Relaxed structures: NiCl2

Biaxial strain was applied to NiCl2 in the (0001) plane. Positive strain is tensile. The atoms and the rest of the lattice relaxed, so that the only stress is the imposed one.

NiCl2 (R-3m), spin-polarized, relaxed in r2SCAN+rVV10 (VASP):
{"group": "R-3m", "cell": {"a": 3.444, "c": 17.097}, "sites": [["Cl", "6c", 0, 0, 0.2561], ["Ni", "3a", 0, 0, 0]]}

NiCl2 (R-3m), spin-polarized, relaxed in LDA (SIESTA):
{"group": "R-3m", "cell": {"a": 3.363, "c": 16.341}, "sites": [["Cl", "6c", 0, 0, 0.2546], ["Ni", "3a", 0, 0, 0]]}

NiCl2 (R-3m), -2% biaxial strain in the (0001) plane, spin-polarized, relaxed in r2SCAN+rVV10 (VASP):
{"group": "R-3m", "cell": {"a": 3.376, "c": 17.32}, "sites": [["Cl", "6c", 0, 0, 0.2556], ["Ni", "3a", 0, 0, 0]]}

NiCl2 (R-3m), -2% biaxial strain in the (0001) plane, spin-polarized, relaxed in LDA (SIESTA):
{"group": "R-3m", "cell": {"a": 3.296, "c": 16.622}, "sites": [["Cl", "6c", 0, 0, 0.254], ["Ni", "3a", 0, 0, 0]]}

NiCl2 (R-3m), -1% biaxial strain in the (0001) plane, spin-polarized, relaxed in r2SCAN+rVV10 (VASP):
{"group": "R-3m", "cell": {"a": 3.41, "c": 17.208}, "sites": [["Cl", "6c", 0, 0, 0.2559], ["Ni", "3a", 0, 0, 0]]}

NiCl2 (R-3m), -1% biaxial strain in the (0001) plane, spin-polarized, relaxed in LDA (SIESTA):
{"group": "R-3m", "cell": {"a": 3.329, "c": 16.477}, "sites": [["Cl", "6c", 0, 0, 0.2543], ["Ni", "3a", 0, 0, 0]]}

NiCl2 (R-3m), +1% biaxial strain in the (0001) plane, spin-polarized, relaxed in r2SCAN+rVV10 (VASP):
{"group": "R-3m", "cell": {"a": 3.479, "c": 16.988}, "sites": [["Cl", "6c", 0, 0, 0.2564], ["Ni", "3a", 0, 0, 0]]}

NiCl2 (R-3m), +1% biaxial strain in the (0001) plane, spin-polarized, relaxed in LDA (SIESTA):
{"group": "R-3m", "cell": {"a": 3.396, "c": 16.208}, "sites": [["Cl", "6c", 0, 0, 0.2549], ["Ni", "3a", 0, 0, 0]]}

NiCl2 (R-3m), +2% biaxial strain in the (0001) plane, spin-polarized, relaxed in r2SCAN+rVV10 (VASP):
{"group": "R-3m", "cell": {"a": 3.513, "c": 16.873}, "sites": [["Cl", "6c", 0, 0, 0.2566], ["Ni", "3a", 0, 0, 0]]}

NiCl2 (R-3m), +2% biaxial strain in the (0001) plane, spin-polarized, relaxed in LDA (SIESTA):
{"group": "R-3m", "cell": {"a": 3.43, "c": 16.07}, "sites": [["Cl", "6c", 0, 0, 0.2552], ["Ni", "3a", 0, 0, 0]]}

NiCl2 (R-3m), +2% biaxial strain in the (0001) plane, other dimensions held, spin-polarized, relaxed in r2SCAN+rVV10 (VASP):
{"group": "R-3m", "cell": {"a": 3.513, "c": 17.097}, "sites": [["Cl", "6c", 0, 0, 0.2575], ["Ni", "3a", 0, 0, 0]]}

NiCl2 (R-3m), +2% biaxial strain in the (0001) plane, other dimensions held, spin-polarized, relaxed in LDA (SIESTA):
{"group": "R-3m", "cell": {"a": 3.43, "c": 16.343}, "sites": [["Cl", "6c", 0, 0, 0.2563], ["Ni", "3a", 0, 0, 0]]}
